Crystal record: SrMgPdSnGe (C2221)

This crystal was built from SrMgPdGe2 (I-4m2) by replacing 50% of the Ge by Sn in an ordered pattern.

Our DFT code relaxed the cell in r2SCAN, with our DFT code's soft PAW datasets, plane waves to 500 eV, Gaussian smearing of 0.1 eV. A copy was also relaxed with the hybrid HSE06 (our DFT code) and PBEsol (our DFT code).

Computing times, on virtual CPUs of a shared AMD EPYC server
Method | k-points | One run
r2SCAN (our DFT code) | 6×6×6 | 2.4 min on 1 CPU
PBEsol (our DFT code) | 6×6×6 | 72 s on 1 CPU
r2SCAN+rVV10 (our DFT code) | 6×6×6 | 1.9 min on 1 CPU
HISS (our DFT code) | 6×6×6 | 86 s on 8 CPUs
HSE06 (our DFT code) | 6×6×6 | 88 s on 8 CPUs
One run is the wall time to compute the 10-atom cell from scratch, at fixed geometry with those k-points, plus any analysis of its bands, orbitals and charges, which differs between methods.

HSE06 tends to make a metal's bands too wide and its moments too large, so a GGA is often nearer to measurement. The density of states is a broadened average over interpolated bands, and can be 20% or more from the value at the Fermi level itself.

data_SrMgPdSnGe
_symmetry_space_group_name_H-M 'C2221'
_symmetry_Int_Tables_number 20
_cell_length_a 6.411
_cell_length_b 11.483
_cell_length_c 6.248
_cell_angle_alpha 90
_cell_angle_beta 90
_cell_angle_gamma 90
loop_
_atom_site_label
_atom_site_fract_x
_atom_site_fract_y
_atom_site_fract_z
Mg1 0.7883 0 0
Sn1 0 0.3749 0.25
Ge1 0 0.1404 0.25
Sr1 0 0.7434 0.25
Pd1 0.2199 0 0

Formation energy (eV/atom): r2SCAN gives −0.619, HSE06 gives −0.631, PBEsol gives −0.600
Volume per atom (Å³): r2SCAN gives 23.00, HSE06 gives 23.05, PBEsol gives 22.44
Bulk modulus (GPa): HSE06 gives 62, PBEsol gives 64
Density of states within 0.4 eV of E_F (states/eV per atom): r2SCAN gives 0.39, HSE06 gives 0.33, PBEsol gives 0.41
Shear modulus (GPa): HSE06 gives 28, PBEsol gives 28
Debye temperature from elasticity (K): HSE06 gives 257, PBEsol gives 253

It has no band gap in r2SCAN. It has none in HISS or HSE06 either. mBEEF in the program VASP has no result, as its relaxation didn't settle in 14 steps.

At 0 K, r2SCAN finds no imaginary vibration at the zone centre. Its r2SCAN energy of mixing from SrMgPdGe2 and SrMgPdSn2 in the I-4m2 structure is +4 meV/atom.